Relaxed structures: Cs2ZrF6

Films of Cs2ZrF6 with (10-10) faces were cut to different thicknesses. Each has the bulk's composition, and bare surfaces. The in-plane lattice was held at the bulk's, and all atoms relaxed.

Cs2ZrF6 (P-3m1), relaxed in LDA (GPAW):
{"group": "P-3m1", "cell": {"a": 6.187, "c": 4.767}, "sites": [["Cs", "2d", "1/3", "2/3", 0.7033], ["F", "6i", 0.1551, 0.3102, 0.2286], ["Zr", "1a", 0, 0, 0]]}

The (10-10) surface of Cs2ZrF6 (P-3m1), 5.4 Å film, relaxed in LDA (GPAW):
9
Lattice="4.7672 0 0 0 6.187 0 0 0 16.5717" pbc="T T F"
Cs 3.321 0 6.615
F 3.602 3.094 6.696
F 1.04 1.593 7.458
F 1.04 4.594 7.458
Zr 0 3.094 8.286
F 3.728 1.593 9.114
F 3.728 4.594 9.114
F 1.165 3.094 9.876
Cs 1.447 0 9.957

The (10-10) surface of Cs2ZrF6 (P-3m1), 10.7 Å film, relaxed in LDA (GPAW):
18
Lattice="4.7672 0 0 0 6.187 0 0 0 21.9292" pbc="T T F"
F 3.612 3.094 6.648
Cs 3.295 0 6.668
F 1.031 1.567 7.444
F 1.031 4.62 7.444
Zr 0.026 3.094 8.217
F 3.678 1.681 9.103
F 3.678 4.506 9.103
F 1.105 3.094 9.896
Cs 1.386 0 10.137
Cs 3.381 3.094 11.793
F 3.662 0 12.033
F 1.089 1.412 12.827
F 1.089 4.775 12.827
Zr 4.741 0 13.713
F 3.736 1.527 14.485
F 3.736 4.66 14.485
F 1.155 0 15.281
Cs 1.472 3.094 15.261

The (10-10) surface of Cs2ZrF6 (P-3m1), 16.1 Å film, relaxed in LDA (GPAW):
27
Lattice="4.7672 0 0 0 6.187 0 0 0 27.2868" pbc="T T F"
Cs 3.281 0 6.643
F 3.599 3.094 6.632
F 1.014 1.567 7.428
F 1.014 4.62 7.428
Zr 0.008 3.094 8.205
F 3.659 1.679 9.084
F 3.659 4.508 9.084
F 1.087 3.094 9.883
Cs 1.385 0 10.091
Cs 3.351 3.094 11.819
F 3.677 0 11.979
F 1.089 1.439 12.81
F 1.089 4.748 12.81
Zr 0 0 13.643
F 3.678 1.439 14.477
F 3.678 4.748 14.477
F 1.09 0 15.307
Cs 1.416 3.094 15.468
Cs 3.383 0 17.196
F 3.681 3.094 17.403
F 1.108 1.679 18.202
F 1.108 4.508 18.202
Zr 4.76 3.094 19.082
F 3.754 1.567 19.859
F 3.754 4.62 19.859
Cs 1.486 0 20.644
F 1.169 3.094 20.655

The (10-10) surface of Cs2ZrF6 (P-3m1), 21.4 Å film, relaxed in LDA (GPAW):
36
Lattice="4.7672 0 0 0 6.187 0 0 0 32.6443" pbc="T T F"
Cs 3.268 0 6.629
F 3.593 3.094 6.607
F 1.003 1.567 7.418
F 1.003 4.62 7.418
Zr 4.76 3.094 8.188
F 3.642 1.68 9.065
F 3.642 4.508 9.065
F 1.067 3.094 9.87
Cs 1.367 0 10.079
Cs 3.335 3.094 11.802
F 3.655 0 11.974
F 1.068 1.437 12.797
F 1.068 4.75 12.797
Zr 4.748 0 13.638
F 3.663 1.441 14.469
F 3.663 4.746 14.469
F 1.077 0 15.295
Cs 1.412 3.094 15.418
Cs 3.355 0 17.226
F 3.69 3.094 17.349
F 1.104 1.653 18.175
F 1.104 4.534 18.175
Zr 0.019 3.094 19.006
F 3.699 1.656 19.848
F 3.699 4.531 19.848
F 1.112 3.094 20.67
Cs 1.432 0 20.843
Cs 3.4 3.094 22.565
F 3.701 0 22.774
F 1.125 1.414 23.58
F 1.125 4.773 23.58
Zr 0.007 0 24.456
F 3.764 1.526 25.227
F 3.764 4.661 25.227
F 1.174 0 26.037
Cs 1.5 3.094 26.015
